Relaxed structures: Hf2TiMoN4

In Hf2TiMoN4, every Ti atom was replaced by Si, V or Zr. Each began in the structure of Hf2TiMoN4, and the atoms and the lattice relaxed within its symmetry.

Hf2TiMoN4 (P4mm), unstable to distortion according to a learned potential, relaxed in PBE (VASP):
{"group": "P4mm", "cell": {"a": 3.137, "c": 8.87}, "sites": [["Hf", "1a", 0, 0, 0.49], ["Hf", "1b", 0.5, 0.5, 0.7649], ["Mo", "1a", 0, 0, 0.0099], ["N", "1a", 0, 0, 0.2498], ["N", "1a", 0, 0, 0.7476], ["N", "1b", 0.5, 0.5, 0.006], ["N", "1b", 0.5, 0.5, 0.498], ["Ti", "1b", 0.5, 0.5, 0.2337]]}

Hf2ZrMoN4 (P4mm), held on the lattice of Hf2TiMoN4, relaxed in PBE (VASP):
{"group": "P4mm", "cell": {"a": 3.137, "c": 8.87}, "sites": [["Hf", "1a", 0, 0, 0.4991], ["Hf", "1b", 0.5, 0.5, 0.7604], ["Mo", "1a", 0, 0, 0.0029], ["N", "1a", 0, 0, 0.2531], ["N", "1a", 0, 0, 0.7489], ["N", "1b", 0.5, 0.5, 0.5019], ["N", "1b", 0.5, 0.5, 0.9965], ["Zr", "1b", 0.5, 0.5, 0.2372]]}
